Relaxed structures: NbSiAs

In NbSiAs, one Si atom in 8 was replaced by Cu, Ge or In. All runs used one cell of 24 atoms, in which the atoms and the lattice relaxed.

NbSiAs (P4/nmm), relaxed in PBEsol (VASP):
{"group": "P4/nmm", "origin": 2, "cell": {"a": 3.482, "c": 7.891}, "sites": [["As", "2c", 0.25, 0.25, 0.6108], ["Nb", "2c", 0.25, 0.25, 0.2543], ["Si", "2a", 0.25, 0.75, 0]]}

Cu substituting for Si in NbSiAs (P4/nmm), 1 in 8, relaxed in r2SCAN (VASP):
{"group": "I-4m2", "cell": {"a": 6.979, "c": 15.908}, "sites": [["As", "8i", 0, 0.2484, 0.3051], ["As", "8i", 0, 0.2486, 0.8073], ["Cu", "2a", 0, 0, 0], ["Nb", "8i", 0, 0.2505, 0.6275], ["Nb", "8i", 0, 0.2549, 0.1299], ["Si", "2b", 0, 0, 0.5], ["Si", "4f", 0, 0.5, 0.0004], ["Si", "8g", 0.2416, 0.2416, 0]]}

Cu substituting for Si in NbSiAs (P4/nmm), 1 in 8, relaxed in PBE (GPAW):
{"group": "I-4m2", "cell": {"a": 6.996, "c": 15.985}, "sites": [["As", "8i", 0, 0.2482, 0.3045], ["As", "8i", 0, 0.2486, 0.8071], ["Cu", "2a", 0, 0, 0], ["Nb", "8i", 0, 0.2505, 0.6272], ["Nb", "8i", 0, 0.2553, 0.1297], ["Si", "2b", 0, 0, 0.5], ["Si", "4f", 0, 0.5, 0.0004], ["Si", "8g", 0.2421, 0.2421, 0]]}

Ge substituting for Si in NbSiAs (P4/nmm), 1 in 8, relaxed in r2SCAN (VASP):
{"group": "I-4m2", "cell": {"a": 7.024, "c": 15.839}, "sites": [["As", "8i", 0, 0.2497, 0.8068], ["As", "8i", 0, 0.25, 0.3063], ["Ge", "2a", 0, 0, 0], ["Nb", "8i", 0, 0.2499, 0.6273], ["Nb", "8i", 0, 0.2521, 0.1278], ["Si", "2b", 0, 0, 0.5], ["Si", "4f", 0, 0.5, 0.0001], ["Si", "8g", 0.2472, 0.2472, 0.5]]}

Ge substituting for Si in NbSiAs (P4/nmm), 1 in 8, relaxed in PBE (GPAW):
{"group": "I-4m2", "cell": {"a": 7.041, "c": 15.917}, "sites": [["As", "8i", 0, 0.2497, 0.8062], ["As", "8i", 0, 0.2499, 0.3056], ["Ge", "2a", 0, 0, 0], ["Nb", "8i", 0, 0.2499, 0.6271], ["Nb", "8i", 0, 0.2522, 0.1276], ["Si", "2b", 0, 0, 0.5], ["Si", "4f", 0, 0.5, 0.0001], ["Si", "8g", 0.2469, 0.2469, 0.5]]}

In substituting for Si in NbSiAs (P4/nmm), 1 in 8, relaxed in r2SCAN (VASP):
{"group": "I-4m2", "cell": {"a": 7.076, "c": 15.915}, "sites": [["As", "8i", 0, 0.2481, 0.8076], ["As", "8i", 0, 0.2482, 0.3054], ["In", "2a", 0, 0, 0], ["Nb", "8i", 0, 0.2497, 0.6279], ["Nb", "8i", 0, 0.2595, 0.1306], ["Si", "2b", 0, 0, 0.5], ["Si", "4f", 0, 0.5, 0.0006], ["Si", "8g", 0.2431, 0.2431, 0.5]]}

In substituting for Si in NbSiAs (P4/nmm), 1 in 8, relaxed in PBE (GPAW):
{"group": "I-4m2", "cell": {"a": 7.089, "c": 15.994}, "sites": [["As", "8i", 0, 0.2481, 0.3048], ["As", "8i", 0, 0.2481, 0.8072], ["In", "2a", 0, 0, 0], ["Nb", "8i", 0, 0.2496, 0.6276], ["Nb", "8i", 0, 0.2598, 0.1302], ["Si", "2b", 0, 0, 0.5], ["Si", "4f", 0, 0.5, 0.0004], ["Si", "8g", 0.2431, 0.2431, 0.5]]}

In substituting for Si in NbSiAs (P4/nmm), 1 in 8, relaxed in PBEsol (VASP):
{"group": "I-4m2", "cell": {"a": 7.029, "c": 15.87}, "sites": [["As", "8i", 0, 0.2481, 0.8065], ["As", "8i", 0, 0.2482, 0.3042], ["In", "2a", 0, 0, 0], ["Nb", "8i", 0, 0.2496, 0.6278], ["Nb", "8i", 0, 0.2595, 0.1302], ["Si", "2b", 0, 0, 0.5], ["Si", "4f", 0, 0.5, 0.0004], ["Si", "8g", 0.2434, 0.2434, 0.5]]}
